Relaxed structures: ScAuSi

Biaxial strain was applied to ScAuSi in the (0001) plane. Positive strain is tensile. The atoms and the rest of the lattice relaxed, so that the only stress is the imposed one.

ScAuSi (P-6m2), relaxed in AM05 (VASP):
{"group": "P-6m2", "cell": {"a": 4.21, "c": 6.713}, "sites": [["Au", "2h", "1/3", "2/3", 0.2174], ["Sc", "1e", "2/3", "1/3", 0], ["Sc", "1f", "2/3", "1/3", 0.5], ["Si", "2g", 0, 0, 0.2906]]}

ScAuSi (P-6m2), -0.5% biaxial strain in the (0001) plane, relaxed in r2SCAN (VASP):
{"group": "P-6m2", "cell": {"a": 4.202, "c": 6.907}, "sites": [["Au", "2h", "1/3", "2/3", 0.2147], ["Sc", "1e", "2/3", "1/3", 0], ["Sc", "1f", "2/3", "1/3", 0.5], ["Si", "2g", 0, 0, 0.2956]]}

ScAuSi (P-6m2), -0.5% biaxial strain in the (0001) plane, relaxed in PBEsol (GPAW):
{"group": "P-6m2", "cell": {"a": 4.197, "c": 6.779}, "sites": [["Au", "2h", "1/3", "2/3", 0.2157], ["Sc", "1e", "2/3", "1/3", 0], ["Sc", "1f", "2/3", "1/3", 0.5], ["Si", "2g", 0, 0, 0.2941]]}

ScAuSi (P-6m2), -1% biaxial strain in the (0001) plane, relaxed in r2SCAN (VASP):
{"group": "P-6m2", "cell": {"a": 4.181, "c": 6.934}, "sites": [["Au", "2h", "1/3", "2/3", 0.2146], ["Sc", "1e", "2/3", "1/3", 0], ["Sc", "1f", "2/3", "1/3", 0.5], ["Si", "2g", 0, 0, 0.2954]]}

ScAuSi (P-6m2), -1% biaxial strain in the (0001) plane, relaxed in PBEsol (GPAW):
{"group": "P-6m2", "cell": {"a": 4.176, "c": 6.808}, "sites": [["Au", "2h", "1/3", "2/3", 0.2153], ["Sc", "1e", "2/3", "1/3", 0], ["Sc", "1f", "2/3", "1/3", 0.5], ["Si", "2g", 0, 0, 0.2942]]}

ScAuSi (P-6m2), -1.5% biaxial strain in the (0001) plane, relaxed in r2SCAN (VASP):
{"group": "P-6m2", "cell": {"a": 4.16, "c": 6.962}, "sites": [["Au", "2h", "1/3", "2/3", 0.2145], ["Sc", "1e", "2/3", "1/3", 0], ["Sc", "1f", "2/3", "1/3", 0.5], ["Si", "2g", 0, 0, 0.2953]]}

ScAuSi (P-6m2), -1.5% biaxial strain in the (0001) plane, relaxed in PBEsol (GPAW):
{"group": "P-6m2", "cell": {"a": 4.155, "c": 6.837}, "sites": [["Au", "2h", "1/3", "2/3", 0.2149], ["Sc", "1e", "2/3", "1/3", 0], ["Sc", "1f", "2/3", "1/3", 0.5], ["Si", "2g", 0, 0, 0.2947]]}

ScAuSi (P-6m2), -1.5% biaxial strain in the (0001) plane, relaxed in AM05 (VASP):
{"group": "P-6m2", "cell": {"a": 4.147, "c": 6.803}, "sites": [["Au", "2h", "1/3", "2/3", 0.2161], ["Sc", "1e", "2/3", "1/3", 0], ["Sc", "1f", "2/3", "1/3", 0.5], ["Si", "2g", 0, 0, 0.2914]]}

ScAuSi (P-6m2), -1.5% biaxial strain in the (0001) plane, other dimensions held, relaxed in r2SCAN (VASP):
{"group": "P-6m2", "cell": {"a": 4.16, "c": 6.88}, "sites": [["Au", "2h", "1/3", "2/3", 0.215], ["Sc", "1e", "2/3", "1/3", 0], ["Sc", "1f", "2/3", "1/3", 0.5], ["Si", "2g", 0, 0, 0.2954]]}

ScAuSi (P-6m2), -1.5% biaxial strain in the (0001) plane, other dimensions held, relaxed in PBEsol (GPAW):
{"group": "P-6m2", "cell": {"a": 4.155, "c": 6.75}, "sites": [["Au", "2h", "1/3", "2/3", 0.2158], ["Sc", "1e", "2/3", "1/3", 0], ["Sc", "1f", "2/3", "1/3", 0.5], ["Si", "2g", 0, 0, 0.2943]]}
